Relaxed structures: CdZnSe2

One point defect at a time was put into CdZnSe2: Zn vacancy; Cd interstitial. The perfect cell has 28 atoms. Its lattice was held, and the atoms relaxed.

A neutral Zn vacancy in CdZnSe2 (R3m), 28-atom cell, spin-polarized, relaxed in r2SCAN (VASP):
{"group": "R3", "cell": {"a": 11.004, "c": 20.606}, "sites": [["Cd", "3a", 0, 0, 0.8543], ["Cd", "9b", 0.0471, 0.8072, 0.5183], ["Cd", "9b", 0.1499, 0.4398, 0.8562], ["Se", "3a", 0, 0, 0.2494], ["Se", "3a", 0, 0, 0.7262], ["Se", "9b", 0.0479, 0.8057, 0.3919], ["Se", "9b", 0.0498, 0.8107, 0.9056], ["Se", "9b", 0.1394, 0.4298, 0.727], ["Se", "9b", 0.143, 0.43, 0.2382], ["Zn", "9b", 0.0413, 0.8026, 0.0256], ["Zn", "9b", 0.1461, 0.4263, 0.3581]]}

A neutral Zn vacancy in CdZnSe2 (R3m), 28-atom cell, spin-polarized, relaxed in PBE (VASP):
{"group": "R3", "cell": {"a": 11.144, "c": 20.801}, "sites": [["Cd", "3a", 0, 0, 0.5736], ["Cd", "9b", 0.0429, 0.2266, 0.239], ["Cd", "9b", 0.1403, 0.714, 0.5766], ["Se", "3a", 0, 0, 0.1799], ["Se", "3a", 0, 0, 0.7019], ["Se", "9b", 0.0424, 0.2367, 0.3683], ["Se", "9b", 0.0465, 0.2365, 0.8573], ["Se", "9b", 0.1391, 0.7146, 0.7032], ["Se", "9b", 0.1442, 0.717, 0.1901], ["Zn", "9b", 0.0533, 0.2403, 0.7369], ["Zn", "9b", 0.1349, 0.707, 0.0697]]}

A neutral Cd interstitial in CdZnSe2 (R3m), 28-atom cell, relaxed in r2SCAN (VASP):
{"group": "R3", "cell": {"a": 11.004, "c": 20.606}, "sites": [["Cd", "3a", 0, 0, 0.2304], ["Cd", "3a", 0, 0, 0.7031], ["Cd", "9b", 0.054, 0.7859, 0.3707], ["Cd", "9b", 0.1426, 0.439, 0.7073], ["Se", "3a", 0, 0, 0.0967], ["Se", "3a", 0, 0, 0.577], ["Se", "9b", 0.0559, 0.7828, 0.2432], ["Se", "9b", 0.064, 0.8264, 0.7592], ["Se", "9b", 0.136, 0.4327, 0.5795], ["Se", "9b", 0.1472, 0.4365, 0.0894], ["Zn", "3a", 0, 0, 0.3559], ["Zn", "9b", 0.0334, 0.8074, 0.8767], ["Zn", "9b", 0.1422, 0.4364, 0.2078]]}

A neutral Cd interstitial in CdZnSe2 (R3m), 28-atom cell, relaxed in PBE (VASP):
{"group": "R3", "cell": {"a": 11.144, "c": 20.801}, "sites": [["Cd", "3a", 0, 0, 0.1527], ["Cd", "3a", 0, 0, 0.6393], ["Cd", "9b", 0.0404, 0.2342, 0.8169], ["Cd", "9b", 0.1234, 0.7188, 0.1493], ["Se", "3a", 0, 0, 0.2791], ["Se", "3a", 0, 0, 0.7675], ["Se", "9b", 0.0384, 0.2352, 0.9445], ["Se", "9b", 0.0454, 0.2332, 0.4333], ["Se", "9b", 0.1199, 0.7206, 0.2782], ["Se", "9b", 0.1568, 0.727, 0.7643], ["Zn", "3a", 0, 0, 0.5123], ["Zn", "9b", 0.0423, 0.2321, 0.3148], ["Zn", "9b", 0.1403, 0.7015, 0.6459]]}
